Relaxed structures: GaSe

Shear strain was applied to GaSe between [1-100] and [11-20]. The strain is the decrease of the right angle between them, in hundredths of a radian. Only the atoms relaxed in the strained cells.

GaSe (P63mc), relaxed in r2SCAN+D3(BJ) (VASP):
{"group": "P6_3mc", "cell": {"a": 3.754, "c": 32.081}, "sites": [["Ga", "2a", 0, 0, 0.0011], ["Ga", "2a", 0, 0, 0.0769], ["Ga", "2b", "1/3", "2/3", 0.251], ["Ga", "2b", "1/3", "2/3", 0.3268], ["Se", "2a", 0, 0, 0.215], ["Se", "2a", 0, 0, 0.3628], ["Se", "2b", "1/3", "2/3", 0.4651], ["Se", "2b", "1/3", "2/3", 0.6129]]}

GaSe (P63mc), +1.5% shear strain between [1-100] and [11-20], relaxed in r2SCAN+D3(BJ) (VASP):
{"group": "P2_1", "cell": {"a": 3.73, "b": 32.065, "c": 3.754, "beta": 119.35}, "sites": [["Ga", "2a", 0.0005, 0.9989, 0.0011], ["Ga", "2a", 0.0007, 0.9231, 0.0012], ["Ga", "2a", 0.334, 0.7491, 0.6662], ["Ga", "2a", 0.3341, 0.6733, 0.6665], ["Se", "2a", 0.0007, 0.7851, 0.002], ["Se", "2a", 0.0007, 0.6372, 0.0024], ["Se", "2a", 0.3327, 0.387, 0.6628], ["Se", "2a", 0.3329, 0.5349, 0.6629]]}

GaSe (P63mc), +1.5% shear strain between [1-100] and [11-20], relaxed in rev-vdW-DF2 (VASP):
{"group": "P2_1", "cell": {"a": 3.765, "b": 32.107, "c": 3.79, "beta": 119.35}, "sites": [["Ga", "2a", 0, 0.4989, 0.9996], ["Ga", "2a", 0, 0.9225, 0.0006], ["Ga", "2a", 0.3333, 0.6733, 0.6665], ["Ga", "2a", 0.3334, 0.7496, 0.6661], ["Se", "2a", 0, 0.2863, 0.9981], ["Se", "2a", 0, 0.1365, 0.9976], ["Se", "2a", 0.3334, 0.3857, 0.6634], ["Se", "2a", 0.3334, 0.5356, 0.6637]]}

GaSe (P63mc), +3% shear strain between [1-100] and [11-20], relaxed in r2SCAN+D3(BJ) (VASP):
{"group": "P2_1", "cell": {"a": 3.706, "b": 32.065, "c": 3.755, "beta": 118.71}, "sites": [["Ga", "2a", 0.0019, 0.9231, 0.0039], ["Ga", "2a", 0.0025, 0.9989, 0.0038], ["Ga", "2a", 0.3363, 0.6733, 0.6649], ["Ga", "2a", 0.3364, 0.749, 0.6651], ["Se", "2a", 0.0027, 0.6372, 0.0034], ["Se", "2a", 0.0028, 0.7851, 0.0033], ["Se", "2a", 0.3311, 0.5349, 0.6577], ["Se", "2a", 0.3315, 0.387, 0.6575]]}

GaSe (P63mc), +3% shear strain between [1-100] and [11-20], relaxed in rev-vdW-DF2 (VASP):
{"group": "P2_1", "cell": {"a": 3.741, "b": 32.107, "c": 3.79, "beta": 118.71}, "sites": [["Ga", "2a", 0, 0.9989, 0.0009], ["Ga", "2a", 0, 0.9225, 0.0013], ["Ga", "2a", 0.3334, 0.6733, 0.6662], ["Ga", "2a", 0.3334, 0.7496, 0.6653], ["Se", "2a", 0.0002, 0.2863, 0.9966], ["Se", "2a", 0.0002, 0.1365, 0.9953], ["Se", "2a", 0.3335, 0.3858, 0.6602], ["Se", "2a", 0.3335, 0.5356, 0.6607]]}

GaSe (P63mc), +4.5% shear strain between [1-100] and [11-20], relaxed in r2SCAN+D3(BJ) (VASP):
{"group": "P2_1", "cell": {"a": 3.681, "b": 32.065, "c": 3.755, "beta": 118.05}, "sites": [["Ga", "2a", 0.0005, 0.9989, 0.0104], ["Ga", "2a", 0.001, 0.9231, 0.0107], ["Ga", "2a", 0.3365, 0.6733, 0.6662], ["Ga", "2a", 0.3369, 0.7491, 0.6658], ["Se", "2a", 0.0026, 0.6372, 0.007], ["Se", "2a", 0.003, 0.7851, 0.0065], ["Se", "2a", 0.3328, 0.387, 0.6483], ["Se", "2a", 0.3333, 0.5349, 0.6487]]}
